Crystal record: La2CoSn (R3m)

La2CoSn was derived from La2CoSi (R3m) by replacing Si by Sn.

How was it computed?
The geometry is from r2SCAN (our DFT code, 500 eV cutoff) under symmetry constraints. Values from the hybrid HSE06 (our DFT code) and PBEsol (our DFT code) follow a separate relaxation.

Computing times, on virtual CPUs of a shared AMD EPYC server
Method | k-points | One run
r2SCAN (our DFT code) | 11×11×11 | 85 s on 1 CPU
r2SCAN (VASP) | 11×11×11 | not given
PBEsol (our DFT code) | 11×11×11 | 60 s on 1 CPU
r2SCAN+rVV10 (our DFT code) | 11×11×11 | 67 s on 1 CPU
HSE06 (our DFT code) | 9×9×9 | 51 s on 8 CPUs
RPA@r2SCAN (VASP) | n/a | not given
One run is the wall time to compute the 4-atom cell from scratch, at fixed geometry with those k-points, plus any analysis of its bands, orbitals and charges, which differs between methods. The RPA's time for a cell covers about twenty starts of its program, on the primitive cell and several k-meshes, which count as one run.

The cell's proportions changed by 60% as it relaxed. The properties listed below are for a state with no moment on Co. HSE06 tends to make a metal's bands too wide and its moments too large, so a GGA is often nearer to measurement. The density of states is a broadened average over interpolated bands, and can be 20% or more from the value at the Fermi level itself. A review of the runs doubts the density of states, as the average over energy may be far from the value at the Fermi level itself, and can even change the other way.

Where are the atoms?
{"space_group": "R3m (No. 160, hexagonal axes)", "abc_angstrom": [4.62, 4.62, 16.556], "angles": [90, 90, 120], "sites": [["Sn", "3a", 0, 0, 0.7545], ["Co", "3a", 0, 0, 0.4036], ["La", "3a", 0, 0, 0.9803], ["La", "3a", 0, 0, 0.1897]]}

What is known of its stability?
At 0 K, r2SCAN finds no imaginary vibration at the zone centre, though the machine-learned potential PET-OMat-S finds a vibration that is very soft or unstable. The RPA's numerical error is about 5 meV per atom in a crystal with a clear gap and 15 in one without, or at times three times that, so it doesn't resolve smaller differences. Its formation energies count from magnetic elements whose own energies can be 0.1 to 0.2 eV per atom off. In RPA@r2SCAN (VASP), at the r2SCAN geometry, this crystal's formation energy from the elements is −0.259 eV/atom.

What does the calculation predict?
Property | Method and value
Formation energy (eV/atom) | r2SCAN gives −0.260, HSE06 gives −0.174, PBEsol gives −0.326
Volume per atom (Å³) | r2SCAN gives 25.50, HSE06 gives 27.11, PBEsol gives 23.89
Bulk modulus (GPa) | PBEsol gives 54
Density of states at E_F (states/eV per atom) | r2SCAN gives 0.89, HSE06 gives 0.84, PBEsol gives 0.90
Shear modulus (GPa) | PBEsol gives 27
Debye temperature from elasticity (K) | PBEsol gives 215

It has no band gap in r2SCAN, and the states at the Fermi level are mainly La d and Co d. It has none in HSE06 either. The machine-learned potential PET-OMat-S disagrees on the bulk modulus, giving 30 GPa.